Relaxed structures from a DFT study of Li on Si's site in Si2ON2 (Cmc21)

They can include metastable forms and reference structures, such as a clean host or a free molecule. Learned potentials proposed many of the starting structures, and made any amorphous part.

A periodic cell (LiN64O32Si63, charge +1), relaxed in r2SCAN:
160
Lattice="-8.8846 0 9.712 8.8846 0 9.712 -8.8846 11.0019 0" pbc="T T T"
N -6.304 7.4 0.817
Si -7.199 9.972 2.259
Si -2.907 1.89 2.44
Si -1.587 4.644 2.436
Si -5.974 7.277 2.494
O -8.812 9.789 2.471
O -4.402 6.981 2.764
N 2.015 0.513 3.068
N -1.914 0.668 3.16
N -2.527 3.419 3.187
N -6.945 6.077 3.224
N -6.367 8.79 3.22
Si 1.602 0.711 4.769
Si -1.547 0.805 4.831
Si -6.032 3.55 4.867
Si -2.873 3.566 4.865
Si -7.333 6.286 4.878
Si -1.55 6.313 4.86
Si -5.999 8.998 4.874
Si -11.742 9.083 4.853
Si -2.86 9.06 4.882
O 0.042 1.083 5.001
O -4.458 3.86 5.137
O -8.895 6.637 5.142
O -4.436 9.36 5.137
N 2.494 1.979 5.557
N -2.441 2.064 5.611
N -7.001 4.764 5.628
N -1.953 4.814 5.614
N -6.367 7.493 5.639
N -2.474 7.549 5.622
N -6.942 10.24 5.6
N -10.825 10.319 5.623
N -6.389 2.041 5.654
Si -2.777 1.924 7.287
Si 2.827 1.859 7.256
Si -5.901 1.996 7.272
Si 1.585 4.623 7.284
Si -7.35 4.677 7.289
Si -1.554 4.682 7.282
Si -11.783 7.444 7.307
Si -5.993 7.385 7.308
Si -2.845 7.416 7.297
Si -7.318 10.113 7.281
Si -10.455 10.154 7.296
Si -1.589 10.216 7.32
O -4.365 1.63 7.541
O 4.402 1.583 7.492
O 0.008 4.33 7.508
O -8.891 9.776 7.526
O -4.419 7.068 7.559
O -8.915 4.306 7.669
N 1.933 0.616 8.044
N -1.887 0.675 8.049
N -2.462 3.437 8.047
N 2.457 3.354 8.044
N -6.356 3.467 8.013
N -2.463 8.923 8.044
N 1.954 6.118 8.079
N -10.845 6.191 8.051
N -6.953 6.16 8.063
N -1.912 6.182 8.054
N -6.385 8.886 8.061
N -11.428 8.954 8.07
N -6.706 0.761 8.283
N -6.715 0.862 9.599
Li -8.904 3.34 9.639
Si -5.929 3.602 9.647
Si -1.539 0.801 9.728
Si 1.598 0.754 9.731
Si 7.31 0.914 9.72
Si 2.821 3.509 9.724
Si -2.8 3.577 9.72
Si 5.907 3.565 9.729
Si -10.49 6.322 9.728
Si -7.329 6.302 9.734
Si -1.544 6.341 9.729
Si -5.999 9.028 9.734
Si -11.815 9.085 9.748
Si -2.842 9.095 9.716
Si 1.577 6.24 9.755
O -9.021 1.538 9.927
O 0.032 1.09 9.999
O -4.393 3.904 9.975
O 4.361 3.98 9.957
O -8.902 6.598 9.996
O 0.027 6.667 9.985
Si -14.977 9.027 9.975
O -4.43 9.36 9.962
O -13.386 9.435 10.066
N -6.251 1.924 10.254
N -6.998 4.705 10.437
N -10.811 4.762 10.448
N -1.928 10.354 10.438
N 2.532 1.987 10.496
N 6.191 2.048 10.467
N -2.443 2.069 10.466
N 1.851 4.707 10.488
N -1.914 4.828 10.484
N -6.379 7.509 10.505
N -11.426 7.554 10.484
N -2.468 7.581 10.479
N -10.853 10.31 10.487
N -6.927 10.253 10.509
Si -6.008 1.789 12.075
Si -2.841 1.91 12.131
Si -1.51 10.174 12.088
Si 2.869 1.847 12.184
Si -7.309 4.609 12.153
Si 1.533 4.586 12.17
Si -1.582 4.668 12.164
Si -11.747 7.397 12.172
Si -6.001 7.392 12.188
Si -2.839 7.439 12.15
Si -7.326 10.116 12.181
Si -10.472 10.156 12.158
O -4.424 1.556 12.265
O -8.889 4.298 12.344
O -4.417 7.129 12.409
O -8.905 9.813 12.399
O 4.428 1.54 12.506
O -0.032 4.289 12.454
N -6.407 3.308 12.825
N -1.937 0.672 12.915
N -2.522 3.423 12.893
N 2.473 3.358 12.922
N -6.889 6.102 12.922
N -10.778 6.167 12.89
N -1.942 6.178 12.918
N -11.401 8.917 12.912
N -2.438 8.943 12.901
N 1.944 0.609 12.961
N -6.434 8.875 12.98
Si -6.025 3.492 14.53
Si -1.57 0.815 14.592
Si 1.575 0.78 14.633
Si -2.879 3.56 14.567
Si -7.281 6.287 14.606
Si -1.587 6.325 14.594
Si -6.019 9.059 14.654
O -4.463 3.861 14.765
O -8.857 6.613 14.819
O -4.438 9.39 14.814
O 0.008 1.124 14.859
N -2.502 2.062 15.329
N -6.926 4.751 15.314
N -1.954 4.803 15.344
N -2.515 7.569 15.344
N -10.81 10.302 15.342
N -6.407 7.557 15.418
N -6.883 10.332 15.498
Si -2.914 1.913 16.997
Si -1.623 4.668 17.022
Si -6.053 7.425 17.109
Si -7.292 10.187 17.178
O -4.467 7.148 17.308
O -8.877 10.055 17.353
N -2.025 0.69 17.765
N -2.553 3.43 17.77
N -6.48 8.916 17.966

A periodic cell (LiN64O32Si63, charge +3), relaxed in r2SCAN:
160
Lattice="-8.8846 0 9.712 8.8846 0 9.712 -8.8846 11.0019 0" pbc="T T T"
N -6.242 7.423 0.663
Si -2.924 1.901 2.432
Si -1.58 4.625 2.433
Si -5.965 7.34 2.375
O -8.918 9.734 2.504
O -4.403 7.083 2.673
Si -7.419 10.073 2.753
N 1.92 0.626 3.126
N -6.963 6.167 3.128
N -6.342 8.876 3.134
N -1.943 0.667 3.167
N -2.526 3.412 3.183
Si -1.583 0.812 4.838
Si -6.04 3.563 4.83
Si -7.353 6.325 4.81
Si -1.557 6.302 4.849
Si 1.577 0.815 4.853
Si -2.893 3.566 4.857
Si -5.941 9.028 4.852
Si -11.781 9.072 4.869
O 0.007 1.113 5.061
O -4.472 3.883 5.114
O -8.919 6.692 5.094
O -4.396 9.392 5.091
N -6.936 10.27 5.535
N -6.388 2.043 5.618
N 2.53 2.027 5.559
N -2.486 2.056 5.607
N -7.016 4.796 5.561
N -1.96 4.806 5.603
N -6.364 7.526 5.567
N -2.464 7.551 5.602
N -10.82 10.298 5.604
Si -5.912 1.972 7.243
Si 1.551 4.58 7.213
Si -7.34 4.684 7.232
Si -5.98 7.39 7.25
Si -7.281 10.129 7.247
Si -2.803 1.915 7.285
Si 2.876 1.885 7.252
Si -1.575 4.664 7.271
Si -2.838 7.407 7.276
Si -11.748 7.451 7.35
Si -10.404 10.175 7.265
Si -1.57 10.197 7.318
O -4.385 1.594 7.542
O 4.434 1.585 7.503
O -0.011 4.285 7.476
O -4.415 7.058 7.5
O -8.846 9.805 7.481
O -8.904 4.321 7.637
N 1.965 0.634 7.998
N -1.882 0.672 8.036
N -6.371 3.448 7.968
N -2.486 3.427 8.042
N 2.479 3.38 8.007
N 1.914 6.102 7.977
N -6.938 6.164 8
N -1.91 6.171 8.038
N -6.354 8.896 8
N -2.466 8.912 8.032
N -10.901 6.147 8.056
N -11.296 8.932 8.064
N -6.696 0.703 8.279
Si -14.288 8.405 9.283
Li -8.897 3.281 9.484
N -6.681 0.775 9.601
Si -5.946 3.567 9.605
Si -1.498 0.84 9.708
Si 1.622 0.785 9.687
Si 7.308 0.901 9.732
Si 2.841 3.535 9.687
Si -2.817 3.568 9.715
Si 5.918 3.553 9.716
Si 1.545 6.239 9.668
Si -10.46 6.276 9.721
Si -7.307 6.288 9.672
Si -1.557 6.337 9.713
Si -6.003 9.035 9.686
Si -11.583 9.086 9.744
Si -2.86 9.079 9.696
O 0.066 1.172 9.94
O 4.38 4.022 9.911
O -8.881 6.578 9.922
O -13.216 9.381 9.925
O -4.44 9.361 9.943
O -9.021 1.497 9.99
O -4.417 3.86 9.971
O 0.025 6.692 9.953
N -6.257 1.87 10.237
N -10.794 4.738 10.445
N -7.009 4.684 10.378
N 1.853 4.736 10.431
N -6.383 7.511 10.443
N -1.964 10.34 10.442
N 2.567 2.012 10.453
N 6.172 2.036 10.458
N -2.451 2.058 10.46
N -1.925 4.825 10.472
N -11.343 7.545 10.477
N -2.481 7.573 10.472
N -10.734 10.334 10.49
N -6.937 10.269 10.451
Si -5.995 1.808 12.049
Si -2.845 1.891 12.125
Si 2.869 1.883 12.148
Si -7.317 4.598 12.087
Si 1.53 4.628 12.119
Si -6.014 7.395 12.124
Si -2.878 7.41 12.135
Si -7.301 10.144 12.131
Si -1.65 10.17 12.097
Si -1.594 4.665 12.152
Si -11.707 7.41 12.16
Si -10.414 10.172 12.173
O -4.434 1.495 12.273
O -8.884 4.277 12.344
O -0.03 4.338 12.43
O -4.448 7.083 12.375
O -8.86 9.812 12.421
O 4.417 1.562 12.509
N -6.373 3.327 12.779
N -6.929 6.106 12.829
N 1.94 0.641 12.91
N -1.925 0.672 12.912
N -2.525 3.409 12.88
N 2.475 3.405 12.875
N -10.795 6.15 12.881
N -1.977 6.169 12.916
N -11.354 8.923 12.896
N -6.396 8.898 12.908
N -2.508 8.917 12.912
Si -5.996 3.521 14.485
Si -7.313 6.251 14.495
Si -1.559 0.822 14.587
Si 1.565 0.795 14.582
Si -2.869 3.552 14.556
Si -1.612 6.32 14.586
Si -11.695 9.067 14.578
Si -6.022 9.082 14.579
O 0.011 1.161 14.842
O -4.447 3.895 14.756
O -8.859 6.619 14.788
O -4.46 9.42 14.847
N -6.95 4.742 15.247
N -2.505 2.056 15.323
N -1.938 4.794 15.33
N -6.34 7.494 15.251
N -10.775 10.303 15.338
N -2.607 7.533 15.37
N -6.922 10.325 15.432
Si -6.151 7.359 16.904
Si -2.881 1.896 16.995
Si -1.616 4.644 17.002
Si -7.297 10.18 17.122
O -8.862 9.99 17.36
O -4.545 7.356 17.626
N -6.429 8.86 17.738
N -1.987 0.677 17.764
N -2.516 3.407 17.767

A periodic cell (LiN64O32Si63, atomic moments summing to 2 μB), relaxed in r2SCAN:
160
Lattice="-8.8846 0 9.712 8.8846 0 9.712 -8.8846 11.0019 0" pbc="T T T"
N -6.356 7.51 0.737
Si -2.908 1.922 2.422
Si -1.583 4.667 2.42
Si -6.02 7.412 2.43
Si -7.315 10.165 2.446
O -8.889 9.841 2.638
O -4.446 7.099 2.678
N -1.966 0.685 3.176
N 1.965 0.668 3.188
N -2.513 3.434 3.177
N -6.953 6.173 3.171
N -6.398 8.912 3.203
Si -1.583 0.829 4.84
Si -6.018 3.578 4.826
Si -2.876 3.582 4.848
Si -7.321 6.319 4.847
Si -1.575 6.333 4.847
Si -11.756 9.084 4.843
Si 1.568 0.814 4.859
Si -6.015 9.06 4.867
O -0.005 1.142 5.085
O -4.45 3.911 5.095
O -8.889 6.654 5.1
O -4.446 9.401 5.112
N -6.366 2.056 5.565
N -2.5 2.073 5.606
N 2.494 2.054 5.612
N -6.959 4.802 5.592
N -1.947 4.823 5.602
N -6.383 7.546 5.61
N -2.499 7.573 5.607
N -10.838 10.325 5.607
N -6.95 10.303 5.609
Si -5.981 1.935 7.234
Si -2.848 1.926 7.279
Si 2.868 1.906 7.283
Si -7.334 4.658 7.263
Si -1.569 4.683 7.272
Si 1.568 4.661 7.276
Si -11.749 7.425 7.278
Si -6.017 7.403 7.282
Si -2.872 7.43 7.281
Si -10.46 10.173 7.276
Si -7.319 10.159 7.281
Si -1.584 10.197 7.299
O -4.426 1.608 7.542
O 4.439 1.583 7.522
O -8.902 4.336 7.517
O -0.002 4.351 7.524
O -4.443 7.089 7.529
O -8.892 9.838 7.524
N -6.859 0.625 7.89
N -1.936 0.68 8.036
N 1.938 0.666 8.034
N -6.396 3.418 8.015
N -2.472 3.431 8.03
N 2.486 3.416 8.03
N -10.83 6.185 8.037
N -6.951 6.16 8.029
N -1.941 6.188 8.033
N 1.947 6.17 8.026
N -11.386 8.935 8.036
N -6.399 8.913 8.029
N -2.507 8.94 8.034
Si -1.569 0.83 9.71
Si 1.573 0.814 9.707
Li -7.402 0.856 9.681
Si -5.981 3.618 9.679
Si -2.837 3.588 9.698
Si 2.85 3.571 9.703
Si 5.965 3.584 9.713
Si -10.473 6.321 9.712
Si -7.331 6.313 9.699
Si -1.571 6.341 9.706
Si 1.563 6.301 9.697
Si -14.871 9.011 9.69
Si -11.745 9.082 9.709
Si -6.028 9.059 9.701
Si -2.883 9.091 9.708
Si 7.319 0.884 9.754
O -4.41 3.953 9.884
O 4.401 3.975 9.942
O 0.003 6.676 9.944
O -13.325 9.409 9.943
O -4.463 9.384 9.946
O 0.002 1.154 9.957
O -8.897 6.641 9.956
O -8.997 1.284 10.181
N -6.393 7.542 10.449
N -6.207 2.125 10.505
N -2.497 2.076 10.464
N 2.512 2.051 10.454
N 6.227 2.062 10.45
N -10.85 4.815 10.463
N -6.95 4.799 10.457
N -1.924 4.825 10.463
N 1.888 4.788 10.451
N -11.389 7.574 10.466
N -2.501 7.574 10.457
N -15.771 10.212 10.502
N -10.832 10.326 10.469
N -6.958 10.299 10.451
N -1.986 10.333 10.458
Si -2.851 1.928 12.142
Si 2.858 1.91 12.134
Si -7.319 4.655 12.138
Si -1.579 4.681 12.142
Si 1.55 4.663 12.13
Si -11.758 7.426 12.142
Si -6.011 7.4 12.118
Si -2.867 7.431 12.13
Si -10.458 10.174 12.143
Si -7.321 10.154 12.125
Si -1.581 10.192 12.11
Si -5.994 1.925 12.191
O -4.422 1.576 12.392
O 4.414 1.59 12.445
O -8.893 4.35 12.378
O -0.015 4.338 12.403
O -4.438 7.084 12.369
O -8.891 9.822 12.377
N -1.922 0.69 12.895
N 1.918 0.67 12.87
N -6.404 3.425 12.922
N -2.512 3.441 12.893
N 2.49 3.43 12.87
N -10.831 6.184 12.887
N -6.941 6.166 12.88
N -1.944 6.19 12.891
N -11.395 8.941 12.896
N -6.378 8.913 12.857
N -2.495 8.938 12.886
Si 1.573 0.801 14.548
Si -6.012 9.05 14.527
Si -1.566 0.834 14.577
Si -6.025 3.571 14.586
Si -2.877 3.579 14.572
Si -7.316 6.315 14.551
Si -1.578 6.331 14.565
Si -11.756 9.087 14.574
O 0.01 1.154 14.83
O -4.452 3.896 14.82
O -8.884 6.653 14.802
O -4.449 9.398 14.797
N -6.988 10.255 15.25
N -2.497 2.073 15.325
N -6.953 4.811 15.32
N -1.956 4.825 15.321
N -6.371 7.542 15.297
N -2.498 7.576 15.318
N -10.835 10.33 15.329
Si -7.324 10.119 16.935
Si -2.87 1.921 17.005
Si -1.591 4.669 16.997
Si -6.006 7.395 16.967
O -4.437 7.091 17.234
O -8.89 9.86 17.227
N -2.534 3.444 17.75
N -6.387 8.91 17.73
N -1.937 0.699 17.763

A periodic cell (LiN64O32Si63, charge +2, atomic moments summing to 0.5 μB), relaxed in r2SCAN:
160
Lattice="-8.8846 0 9.712 8.8846 0 9.712 -8.8846 11.0019 0" pbc="T T T"
N -6.22 7.393 0.672
Si -2.918 1.902 2.433
Si -1.58 4.634 2.429
Si -5.961 7.356 2.402
Si -7.335 10.058 2.351
O -4.394 7.047 2.676
O -8.904 9.777 2.684
N 1.955 0.585 3.091
N -6.955 6.152 3.13
N -6.357 8.858 3.136
N -1.949 0.677 3.166
N -2.533 3.425 3.179
Si -1.562 0.817 4.827
Si 1.582 0.753 4.782
Si -6.038 3.566 4.824
Si -7.35 6.328 4.807
Si -1.552 6.317 4.845
Si -5.985 9.03 4.811
Si -2.885 3.573 4.854
Si -11.778 9.085 4.861
O 0.021 1.1 5.044
O -4.469 3.878 5.117
O -8.919 6.677 5.103
O -4.421 9.371 5.083
N 2.509 1.999 5.535
N -6.384 2.043 5.606
N -2.461 2.07 5.604
N -7.019 4.792 5.557
N -1.961 4.821 5.599
N -6.366 7.52 5.57
N -2.457 7.565 5.602
N -10.829 10.312 5.607
N -6.923 10.264 5.559
Si 2.859 1.871 7.224
Si -5.903 1.985 7.229
Si 1.56 4.579 7.209
Si -7.34 4.692 7.227
Si -5.978 7.397 7.241
Si -7.272 10.129 7.24
Si -2.785 1.927 7.277
Si -1.568 4.679 7.265
Si -2.837 7.417 7.276
Si -11.757 7.464 7.345
Si -10.396 10.182 7.26
Si -1.582 10.208 7.31
O -4.372 1.617 7.526
O 4.424 1.593 7.478
O -0.006 4.301 7.469
O -4.411 7.063 7.5
O -8.843 9.806 7.488
O -8.908 4.335 7.631
N 1.967 0.629 8.007
N -1.871 0.684 8.034
N -2.473 3.44 8.036
N 2.473 3.366 7.997
N -6.37 3.456 7.962
N 1.933 6.096 7.978
N -6.933 6.167 8
N -1.902 6.184 8.036
N -6.35 8.895 8.01
N -2.458 8.918 8.036
N -10.902 6.163 8.051
N -11.297 8.945 8.06
N -6.687 0.723 8.247
Si -14.343 8.454 9.328
Li -8.852 3.286 9.499
N -6.682 0.808 9.569
Si -5.932 3.579 9.598
Si -1.494 0.845 9.707
Si 1.629 0.775 9.688
Si 7.321 0.903 9.725
Si 2.837 3.522 9.678
Si -2.804 3.583 9.709
Si 5.92 3.555 9.717
Si 1.563 6.228 9.671
Si -10.464 6.288 9.717
Si -7.306 6.293 9.669
Si -1.543 6.349 9.712
Si -5.984 9.032 9.687
Si -11.594 9.095 9.736
Si -2.832 9.095 9.709
O -9.006 1.52 9.916
O 4.375 4.008 9.909
O -8.882 6.59 9.918
O 0.041 6.691 9.943
O -13.223 9.407 9.917
O -4.42 9.364 9.947
O 0.072 1.156 9.954
O -4.403 3.888 9.953
N -6.244 1.888 10.214
N -7.01 4.686 10.371
N 1.85 4.72 10.427
N -10.807 4.755 10.444
N -6.37 7.507 10.443
N 2.567 2.004 10.453
N 6.196 2.042 10.461
N -2.435 2.074 10.453
N -1.916 4.838 10.47
N -11.344 7.557 10.472
N -2.463 7.581 10.474
N -10.747 10.344 10.488
N -6.926 10.261 10.454
N -1.913 10.342 10.453
Si -6.005 1.784 12.046
Si -2.841 1.906 12.116
Si 2.871 1.879 12.145
Si -7.313 4.591 12.085
Si 1.535 4.626 12.117
Si -6.008 7.389 12.123
Si -2.869 7.428 12.137
Si -7.3 10.138 12.129
Si -1.578 10.171 12.124
O -4.423 1.522 12.243
Si -1.588 4.676 12.152
Si -11.713 7.412 12.156
Si -10.421 10.177 12.17
O -8.884 4.28 12.335
O -0.027 4.331 12.425
O -4.44 7.082 12.37
O -8.864 9.816 12.409
O 4.418 1.564 12.499
N -6.373 3.322 12.766
N -6.922 6.102 12.829
N 1.944 0.634 12.909
N -1.923 0.683 12.905
N -2.523 3.421 12.877
N 2.474 3.397 12.873
N -10.778 6.165 12.876
N -1.968 6.18 12.914
N -11.364 8.93 12.891
N -6.402 8.889 12.911
N -2.519 8.933 12.906
Si -6.01 3.491 14.476
Si -7.304 6.245 14.497
Si -1.563 0.826 14.582
Si 1.568 0.791 14.58
Si -2.877 3.558 14.551
Si -1.612 6.328 14.586
Si -11.726 9.074 14.573
Si -6.021 9.077 14.58
O -4.458 3.879 14.748
O 0.011 1.151 14.837
O -8.851 6.623 14.789
O -4.462 9.42 14.847
N -6.947 4.734 15.242
N -2.495 2.067 15.321
N -1.954 4.803 15.329
N -6.335 7.492 15.257
N -10.797 10.311 15.332
N -2.602 7.545 15.365
N -6.922 10.321 15.428
Si -6.133 7.362 16.913
Si -2.89 1.903 16.991
Si -1.624 4.655 17
Si -7.3 10.195 17.12
O -8.869 10.025 17.344
O -4.54 7.373 17.602
N -6.451 8.862 17.745
N -2.009 0.678 17.764
N -2.524 3.416 17.763

A periodic cell (LiN32O16Si31, charge +3), relaxed in r2SCAN:
80
Lattice="8.8846 -5.5009 0 -8.8846 -5.5009 0 0 -5.5009 -9.712" pbc="T T T"
Si 2.846 -12.908 -9.695
Si 1.558 -10.104 -9.667
O 0.007 -15.558 -9.587
N -6.415 -10.168 -9.571
O -4.357 -12.56 -9.536
O -0.011 -9.79 -9.473
O 4.408 -12.693 -9.438
N -2.529 -14.48 -9.005
N -1.855 -11.741 -8.989
N 6.927 -11.745 -9.039
N -2.536 -8.998 -8.996
N 1.943 -11.657 -8.941
N -6.584 -11.331 -8.917
N -6.337 -9.059 -8.897
N 2.428 -8.766 -8.939
Si -1.556 -6.328 -7.374
Si -1.548 -11.874 -7.302
Si 1.558 -11.747 -7.262
Si -2.819 -9.109 -7.309
Si 5.998 -9.1 -7.336
Si 2.855 -8.966 -7.271
O 0.084 -6.559 -7.326
Si 1.626 -6.117 -7.25
O 4.407 -9.353 -7.063
Si -5.965 -9.02 -7.147
O 0.028 -12.167 -6.982
O -4.415 -9.385 -6.999
N -2.508 -13.1 -6.562
N -1.92 -10.36 -6.565
N 6.913 -10.355 -6.575
N -2.395 -7.603 -6.573
N 2.517 -7.408 -6.551
N 2.561 -12.969 -6.543
N 1.913 -10.214 -6.53
N -6.953 -10.169 -6.392
Si -1.567 -10.218 -4.894
Si 1.538 -10.071 -4.857
Si -2.786 -7.468 -4.907
Si 5.998 -7.454 -4.898
Si -5.926 -7.25 -4.904
Si 2.867 -7.237 -4.895
Si -1.653 -4.702 -4.899
Si 1.45 -4.524 -4.757
O -0.017 -9.837 -4.575
O -4.372 -7.148 -4.626
O 4.438 -7.059 -4.555
O -0.111 -4.263 -4.572
N -1.914 -11.747 -4.158
N -2.49 -8.979 -4.162
N 2.001 -11.559 -4.106
N 6.276 -8.989 -4.143
N 2.456 -8.784 -4.144
N -1.904 -6.22 -4.137
N 1.984 -6.008 -4.05
N -6.705 -8.6 -3.904
Si -7.468 -7.071 -2.879
Si 3.107 -8.75 -2.618
Si -2.831 -9.111 -2.494
Si -1.563 -6.365 -2.462
Si 7.233 -6.371 -2.481
Si -2.849 -3.644 -2.457
Si 1.547 -6.257 -2.401
O -4.433 -9.421 -2.318
Si 2.915 -3.569 -2.332
O 0.016 -6.647 -2.183
O -4.472 -4.004 -2.179
O -0.024 -1.285 -2.222
N -1.987 -10.381 -1.738
N -2.463 -7.619 -1.72
N 6.321 -7.62 -1.715
N 2.494 -7.546 -1.662
N -1.937 -4.861 -1.697
N -6.396 -7.526 -1.636
N 1.959 -4.782 -1.617
Si 7.337 -4.674 -0.062
Li 0.25 -0.834 -0.141
Si -2.789 -7.463 -0.041
Si -5.909 -7.325 -0.018
Si -1.568 -4.714 -0.017
Si -2.897 -1.981 -0.025

A periodic cell (LiN64O32Si63, charge +3), relaxed in r2SCAN:
160
Lattice="-8.8846 0 9.712 8.8846 0 9.712 -8.8846 11.0019 0" pbc="T T T"
N -6.494 7.767 0.787
Si -2.876 1.929 2.432
Si -1.594 4.686 2.448
O -8.799 9.914 2.366
Si -6.05 7.528 2.454
Si -7.242 10.328 2.491
O -4.485 7.164 2.614
N -1.91 0.693 3.176
N -2.515 3.439 3.205
N -6.968 6.272 3.195
N -6.377 9.046 3.217
N 1.915 0.778 3.302
Si -6.022 3.681 4.813
Si -11.681 9.085 4.849
Si -1.572 0.838 4.856
Si -2.87 3.577 4.875
Si -1.655 6.341 4.862
Si -7.317 6.407 4.873
Si -6.012 9.16 4.907
Si 1.547 0.911 4.974
O -8.883 6.685 5.138
O -4.442 9.484 5.128
O -0.025 1.211 5.166
O -4.455 3.873 5.203
N -6.393 2.134 5.588
N -2.514 2.062 5.625
N -1.963 4.825 5.625
N -6.938 4.878 5.62
N -6.391 7.636 5.635
N -2.574 7.578 5.617
N -10.796 10.332 5.62
N 2.462 2.184 5.67
N -6.934 10.394 5.669
Si -5.739 2.26 7.101
Si -2.783 1.916 7.305
Si 2.852 1.995 7.338
Si -7.362 4.726 7.278
Si -1.584 4.702 7.296
Si 1.563 4.737 7.333
Si -11.692 7.428 7.275
Si -2.919 7.429 7.294
Si -6.032 7.46 7.313
Si -10.422 10.177 7.292
Si -7.302 10.221 7.338
Si -1.657 10.186 7.273
O -8.892 4.326 7.542
O -0.006 4.405 7.536
O -4.411 1.559 7.563
O 4.411 1.641 7.557
O -4.478 7.082 7.569
O -8.864 9.856 7.564
N -1.972 6.201 8.046
N -11.348 8.932 8.035
N -2.551 8.942 8.041
N -1.909 0.678 8.067
N 1.922 0.745 8.072
N -6.399 3.438 8.059
N -2.498 3.437 8.052
N 2.493 3.512 8.08
N -10.807 6.183 8.051
N -6.955 6.193 8.062
N 1.933 6.255 8.094
N -6.384 8.966 8.072
Si -1.542 0.833 9.747
Si 1.572 0.89 9.744
Si 7.326 0.903 9.69
Si -11.775 3.597 9.725
Si -6.018 3.575 9.737
Si -2.849 3.566 9.733
Si 2.873 3.662 9.748
Si -10.445 6.315 9.73
Si -7.313 6.331 9.739
Si -1.615 6.349 9.719
Si -11.668 9.076 9.713
Si -6.038 9.109 9.744
Si -2.924 9.098 9.718
Si -14.805 9.174 9.693
Li 0.213 10.21 9.707
Si 1.533 6.428 9.758
N -6.394 0.821 9.877
O -8.89 1.037 9.875
O -13.25 9.429 9.917
O 0.006 1.226 10.009
O -4.452 3.825 9.969
O 4.439 3.992 9.985
O -8.875 6.639 10.004
O -0.045 6.728 9.964
O -4.476 9.443 10.01
N -1.95 10.323 10.416
N -6.304 1.924 10.55
N -2.513 2.055 10.483
N 2.502 2.14 10.489
N 6.321 2.079 10.468
N -10.811 4.811 10.483
N -6.947 4.784 10.508
N -1.952 4.827 10.472
N 1.956 4.932 10.493
N -11.369 7.566 10.469
N -6.383 7.573 10.488
N -2.548 7.581 10.469
N -10.767 10.314 10.484
N -6.965 10.364 10.487
N -15.494 10.644 10.509
Si -1.57 4.688 12.148
Si 1.562 4.755 12.15
Si -11.779 7.441 12.132
Si -1.546 10.211 12.079
Si -2.85 1.935 12.164
Si 2.881 1.975 12.151
Si -7.332 4.732 12.198
Si -2.851 7.447 12.153
Si -5.994 7.466 12.152
Si -10.446 10.178 12.169
Si -7.332 10.235 12.152
Si -5.998 1.969 12.329
O -4.437 1.612 12.431
O 4.436 1.612 12.447
O 0.007 4.372 12.39
O -8.895 4.42 12.458
O -4.429 7.163 12.457
O -8.877 9.859 12.465
N -1.933 0.694 12.909
N 1.918 0.752 12.913
N -6.377 3.509 12.943
N -2.501 3.45 12.901
N 2.524 3.515 12.88
N -10.896 6.187 12.908
N -1.931 6.197 12.897
N -11.402 8.944 12.896
N -6.359 8.994 12.881
N -2.404 8.953 12.893
N -6.942 6.26 12.954
Si -5.949 9.205 14.503
Si -1.596 0.853 14.586
Si 1.519 0.899 14.573
Si -2.874 3.602 14.576
Si -6.01 3.685 14.632
Si -1.556 6.328 14.569
Si -7.408 6.424 14.605
Si -11.777 9.094 14.565
O -4.437 3.979 14.835
O -8.969 6.716 14.833
O -4.395 9.379 14.816
O -0.028 1.215 14.87
N -2.552 2.078 15.318
N -1.922 4.822 15.327
N -2.469 7.577 15.317
N -10.804 10.313 15.305
N -6.938 10.395 15.298
N -6.908 4.969 15.379
N -6.676 7.855 15.504
Si -7.481 9.42 16.56
Si -2.903 1.94 16.998
Si -1.584 4.666 17.006
Si -5.958 7.42 17.08
O -4.408 7.09 17.155
O -8.906 9.751 17.234
N -1.987 0.683 17.722
N -2.519 3.443 17.761
N -6.371 8.98 17.772

A periodic cell (LiN32O16Si31, charge +3), relaxed in r2SCAN:
80
Lattice="8.8846 -5.5009 0 -8.8846 -5.5009 0 0 -5.5009 -9.712" pbc="T T T"
Si 7.413 -10.094 -9.695
O 4.472 -12.457 -9.603
Si 1.511 -10.132 -9.614
O -0.028 -9.777 -9.617
O -4.449 -12.556 -9.498
O -0.01 -15.042 -9.406
N -6.862 -11.658 -9.102
N -2.596 -14.45 -8.977
N -1.901 -11.689 -8.99
N 6.992 -11.644 -8.993
N -2.497 -8.891 -9.004
N 1.907 -11.678 -8.908
N 2.486 -8.944 -8.879
Si -1.571 -11.841 -7.294
Si -2.788 -9.053 -7.332
Si 6.01 -9.075 -7.294
Si -1.559 -6.294 -7.326
Si 1.584 -6.326 -7.328
Si 1.58 -11.846 -7.217
O -4.419 -9.441 -7.237
Si 2.888 -9.101 -7.201
O 0.03 -6.649 -7.145
O 0.013 -12.175 -7.039
O 4.447 -9.417 -6.973
Si -5.907 -9.124 -6.91
N -1.918 -10.309 -6.559
N -2.49 -7.55 -6.561
N -2.524 -13.053 -6.542
N 2.516 -13.092 -6.453
N -6.939 -10.347 -6.508
N 6.962 -10.306 -6.543
N 2.479 -7.569 -6.509
N 1.98 -10.361 -6.446
Si -1.555 -10.192 -4.873
Si -2.824 -7.439 -4.874
Si 5.994 -7.416 -4.864
Si -1.606 -4.662 -4.869
Si 1.581 -10.217 -4.773
Si 2.856 -7.465 -4.816
Si 1.505 -4.706 -4.817
Si -5.975 -7.438 -4.742
O 0.017 -9.905 -4.572
O -4.407 -7.153 -4.578
O 4.41 -7.092 -4.577
O -0.027 -4.315 -4.574
N -1.932 -11.694 -4.118
N -6.355 -9.025 -4.075
N -2.458 -8.94 -4.124
N 6.332 -8.942 -4.122
N -1.911 -6.192 -4.122
N 1.873 -6.228 -4.083
N 2 -11.71 -3.974
N 2.466 -8.968 -3.974
Si 1.486 -6.455 -2.46
Si -2.781 -9.105 -2.445
Si -1.646 -6.318 -2.442
Si 7.344 -6.304 -2.444
Si 2.998 -3.748 -2.424
Si -2.868 -3.549 -2.446
Si 2.896 -9.137 -2.301
Si -7.292 -6.514 -2.34
O -4.341 -9.529 -2.195
O 0.027 -12.163 -2.132
O 4.454 -9.359 -2.081
O -0.055 -6.662 -2.055
N -1.846 -10.302 -1.682
N -6.404 -7.805 -1.651
N -2.518 -7.577 -1.686
N 6.413 -7.547 -1.712
N -1.979 -4.815 -1.706
N 2.353 -7.674 -1.578
N 2.248 -5.119 -1.482
N -6.709 -5.073 -1.38
Li 0.394 -7.941 -0.387
Si 3.026 -6.62 -0.412
N -6.769 -4.99 -0.06
Si -2.796 -1.859 -0.05
Si -2.872 -7.436 -0.004
Si -1.619 -4.66 -0.046
Si 2.934 -2.042 -0.029
